Relaxed structures: Mn3N2

Biaxial strain was applied to Mn3N2 in the (001) plane. Positive strain is tensile. The atoms and the rest of the lattice relaxed, so that the only stress is the imposed one.

Mn3N2 (I4/mmm), -1.5% biaxial strain in the (001) plane, spin-polarized, relaxed in r2SCAN (doubtful: two programs disagree under PBEsol):
{"group": "I4/mmm", "cell": {"a": 2.917, "c": 12.124}, "sites": [["Mn", "2a", 0, 0, 0], ["Mn", "4e", 0, 0, 0.334], ["N", "4e", 0, 0, 0.1601]]}

Mn3N2 (I4/mmm), -1.5% biaxial strain in the (001) plane, spin-polarized, relaxed in PBEsol (doubtful: two programs disagree under PBEsol):
{"group": "I4/mmm", "cell": {"a": 2.773, "c": 11.582}, "sites": [["Mn", "2a", 0, 0, 0], ["Mn", "4e", 0, 0, 0.3454], ["N", "4e", 0, 0, 0.1637]]}

Mn3N2 (I4/mmm), -1.5% biaxial strain in the (001) plane, spin-polarized, relaxed in r2SCAN+rVV10:
{"group": "I4/mmm", "cell": {"a": 2.904, "c": 12.08}, "sites": [["Mn", "2a", 0, 0, 0], ["Mn", "4e", 0, 0, 0.3345], ["N", "4e", 0, 0, 0.1604]]}

Mn3N2 (I4/mmm), -1.5% biaxial strain in the (001) plane, spin-polarized, relaxed in HSE06:
{"group": "I4/mmm", "cell": {"a": 2.991, "c": 12.29}, "sites": [["Mn", "2a", 0, 0, 0], ["Mn", "4e", 0, 0, 0.3317], ["N", "4e", 0, 0, 0.1584]]}

Mn3N2 (I4/mmm), +1.5% biaxial strain in the (001) plane, spin-polarized, relaxed in r2SCAN:
{"group": "I4/mmm", "cell": {"a": 3.006, "c": 12.011}, "sites": [["Mn", "2a", 0, 0, 0], ["Mn", "4e", 0, 0, 0.3335], ["N", "4e", 0, 0, 0.1605]]}

Mn3N2 (I4/mmm), +1.5% biaxial strain in the (001) plane, spin-polarized, relaxed in PBEsol:
{"group": "P4/mmm", "cell": {"a": 2.857, "c": 11.54}, "sites": [["Mn", "1a", 0, 0, 0], ["Mn", "1d", 0.5, 0.5, 0.5], ["Mn", "2g", 0, 0, 0.3403], ["Mn", "2h", 0.5, 0.5, 0.1595], ["N", "2g", 0, 0, 0.1631], ["N", "2h", 0.5, 0.5, 0.3369]]}

Mn3N2 (I4/mmm), +1.5% biaxial strain in the (001) plane, spin-polarized, relaxed in r2SCAN+rVV10:
{"group": "I4/mmm", "cell": {"a": 2.992, "c": 11.97}, "sites": [["Mn", "2a", 0, 0, 0], ["Mn", "4e", 0, 0, 0.3338], ["N", "4e", 0, 0, 0.1607]]}

Mn3N2 (I4/mmm), +1.5% biaxial strain in the (001) plane, spin-polarized, relaxed in HSE06:
{"group": "I4/mmm", "cell": {"a": 3.082, "c": 12.179}, "sites": [["Mn", "2a", 0, 0, 0], ["Mn", "4e", 0, 0, 0.331], ["N", "4e", 0, 0, 0.1587]]}

Mn3N2 (I4/mmm), +3% biaxial strain in the (001) plane, spin-polarized, relaxed in r2SCAN (doubtful: two programs disagree under PBEsol):
{"group": "I4/mmm", "cell": {"a": 3.051, "c": 11.961}, "sites": [["Mn", "2a", 0, 0, 0], ["Mn", "4e", 0, 0, 0.3333], ["N", "4e", 0, 0, 0.1607]]}

Mn3N2 (I4/mmm), +3% biaxial strain in the (001) plane, spin-polarized, relaxed in PBEsol (doubtful: two programs disagree under PBEsol):
{"group": "I4/mmm", "cell": {"a": 2.899, "c": 11.53}, "sites": [["Mn", "2a", 0, 0, 0], ["Mn", "4e", 0, 0, 0.3371], ["N", "4e", 0, 0, 0.1626]]}

Mn3N2 (I4/mmm), +3% biaxial strain in the (001) plane, spin-polarized, relaxed in r2SCAN+rVV10:
{"group": "I4/mmm", "cell": {"a": 3.036, "c": 11.926}, "sites": [["Mn", "2a", 0, 0, 0], ["Mn", "4e", 0, 0, 0.3337], ["N", "4e", 0, 0, 0.1609]]}

Mn3N2 (I4/mmm), +3% biaxial strain in the (001) plane, spin-polarized, relaxed in HSE06:
{"group": "P4/mmm", "cell": {"a": 3.128, "c": 12.124}, "sites": [["Mn", "1a", 0, 0, 0], ["Mn", "1d", 0.5, 0.5, 0.5], ["Mn", "2g", 0, 0, 0.3307], ["Mn", "2h", 0.5, 0.5, 0.1694], ["N", "2g", 0, 0, 0.1587], ["N", "2h", 0.5, 0.5, 0.3412]]}

Mn3N2 (I4/mmm), +3% biaxial strain in the (001) plane, other dimensions held, spin-polarized, relaxed in r2SCAN:
{"group": "I4/mmm", "cell": {"a": 3.051, "c": 12.059}, "sites": [["Mn", "2a", 0, 0, 0], ["Mn", "4e", 0, 0, 0.3327], ["N", "4e", 0, 0, 0.1604]]}

Mn3N2 (I4/mmm), +3% biaxial strain in the (001) plane, other dimensions held, spin-polarized, relaxed in PBEsol:
{"group": "I4/mmm", "cell": {"a": 2.899, "c": 11.573}, "sites": [["Mn", "2a", 0, 0, 0], ["Mn", "4e", 0, 0, 0.3363], ["N", "4e", 0, 0, 0.1623]]}

Mn3N2 (I4/mmm), +3% biaxial strain in the (001) plane, other dimensions held, spin-polarized, relaxed in r2SCAN+rVV10:
{"group": "I4/mmm", "cell": {"a": 3.036, "c": 12.025}, "sites": [["Mn", "2a", 0, 0, 0], ["Mn", "4e", 0, 0, 0.3331], ["N", "4e", 0, 0, 0.1605]]}

Mn3N2 (I4/mmm), +3% biaxial strain in the (001) plane, other dimensions held, spin-polarized, relaxed in HSE06:
{"group": "I4/mmm", "cell": {"a": 3.128, "c": 12.226}, "sites": [["Mn", "2a", 0, 0, 0], ["Mn", "4e", 0, 0, 0.3301], ["N", "4e", 0, 0, 0.1584]]}
